Relaxed structures: AgSb2AlTe5

In AgSb2AlTe5, every Te atom was replaced by S or Se. Each began in the structure of AgSb2AlTe5, and the atoms and the lattice relaxed within its symmetry.

AgSb2AlTe5 (P3m1), relaxed in LDA (CP2K):
{"group": "P3m1", "cell": {"a": 4.17, "c": 16.502}, "sites": [["Ag", "1c", "2/3", "1/3", 0.1013], ["Al", "1a", 0, 0, 0.9052], ["Sb", "1b", "1/3", "2/3", 0.312], ["Sb", "1b", "1/3", "2/3", 0.6813], ["Te", "1a", 0, 0, 0.1959], ["Te", "1a", 0, 0, 0.5772], ["Te", "1b", "1/3", "2/3", 0.9969], ["Te", "1c", "2/3", "1/3", 0.4193], ["Te", "1c", "2/3", "1/3", 0.8108]]}

AgSb2AlS5 (P3m1), unstable to distortion according to a learned potential, relaxed in rev-vdW-DF2 (VASP):
{"group": "P3m1", "cell": {"a": 3.778, "c": 15.19}, "sites": [["Ag", "1c", "2/3", "1/3", 0.1055], ["Al", "1a", 0, 0, 0.9037], ["S", "1a", 0, 0, 0.2009], ["S", "1a", 0, 0, 0.5813], ["S", "1b", "1/3", "2/3", 0.9821], ["S", "1c", "2/3", "1/3", 0.4182], ["S", "1c", "2/3", "1/3", 0.8135], ["Sb", "1b", "1/3", "2/3", 0.3166], ["Sb", "1b", "1/3", "2/3", 0.6782]]}

AgSb2AlS5 (P3m1), unstable to distortion according to a learned potential, relaxed in LDA (CP2K):
{"group": "P3m1", "cell": {"a": 3.731, "c": 14.711}, "sites": [["Ag", "1c", "2/3", "1/3", 0.1039], ["Al", "1a", 0, 0, 0.9043], ["S", "1a", 0, 0, 0.2004], ["S", "1a", 0, 0, 0.5741], ["S", "1b", "1/3", "2/3", 0.987], ["S", "1c", "2/3", "1/3", 0.4229], ["S", "1c", "2/3", "1/3", 0.8145], ["Sb", "1b", "1/3", "2/3", 0.3181], ["Sb", "1b", "1/3", "2/3", 0.6748]]}

AgSb2AlSe5 (P3m1), relaxed in LDA (CP2K):
{"group": "P3m1", "cell": {"a": 3.899, "c": 15.368}, "sites": [["Ag", "1c", "2/3", "1/3", 0.1031], ["Al", "1a", 0, 0, 0.9043], ["Sb", "1b", "1/3", "2/3", 0.3163], ["Sb", "1b", "1/3", "2/3", 0.6766], ["Se", "1a", 0, 0, 0.1993], ["Se", "1a", 0, 0, 0.5744], ["Se", "1b", "1/3", "2/3", 0.9912], ["Se", "1c", "2/3", "1/3", 0.4225], ["Se", "1c", "2/3", "1/3", 0.8124]]}
